Trigonal MgBeMn4Se6 from first principles

This crystal was modelled from MgBeZn4Se6 (P3m1; itself made from ZnSe by substitution) by replacing Zn by Mn.

VASP relaxed the cell in r2SCAN, with PBE PAW potentials (Be, Mg, Mn_pv, Se), a 500 eV cutoff, Gaussian smearing of 0.1 eV. That geometry also served for the hybrid HSE06 (VASP). A copy was also relaxed with PBEsol (ABINIT) and the machine-learned potential SevenNet-0.

Computing times, on virtual CPUs of a shared Intel Xeon server
Method | k-points | One run
r2SCAN (VASP) | 9×9×2 | not given
r2SCAN (GPAW) | 9×9×2 | 9 min on 8 CPUs
PBEsol (ABINIT) | 9×9×2 | not given
SCAN+rVV10 (VASP) | 9×9×2 | not given
HSE06 (VASP) | 5×5×1 | not given
SevenNet-0 | n/a | under 1 s on 1 CPU
One run is the wall time to compute the 12-atom cell from scratch, at fixed geometry with those k-points, plus any analysis of its bands, orbitals and charges, which differs between methods.

The formation energy's elemental references include antiferromagnetic fcc Mn. The density of states is a broadened average over interpolated bands, and can be 20% or more from the value at the Fermi level itself. The spins were started parallel, and another order may lie lower.

The crystal is trigonal (P3m1). Its primitive cell in extended XYZ format, in Å:
12
Lattice="4.0852 0 0 -2.0426 3.5379 0 0 0 20.3453" pbc="T T T"
Be 0 0 20.296
Mg 0 2.359 3.173
Mn 2.043 1.179 6.649
Mn 0 0 10.148
Mn 0 2.359 13.647
Mn 2.043 1.179 17.151
Se 0 2.359 0.596
Se 2.043 1.179 4.116
Se 0 0 7.599
Se 0 2.359 11.1
Se 2.043 1.179 14.604
Se 0 0 18.079

Property | r2SCAN | HSE06 | PBEsol | SevenNet-0
Band gap (eV) | 0.79 | 1.86 | 0.00 | n/a
Formation energy (eV/atom) | −0.949 | n/a | −0.411 | −0.551
Spin moment per atom (μB) | 1.67 | 1.67 | 1.64 | n/a
Volume per atom (Å³) | 24.50 | n/a | 23.55 | 24.80
Bulk modulus (GPa) | n/a | n/a | n/a | 49
Density of states within 0.4 eV of E_F (states/eV per atom) | n/a | n/a | 0.33 | n/a

In r2SCAN the valence edge is mainly Se p and Mn d; the conduction edge is mainly Mn d.

At 0 K, SevenNet-0 finds no imaginary vibration in a supercell of 48 atoms.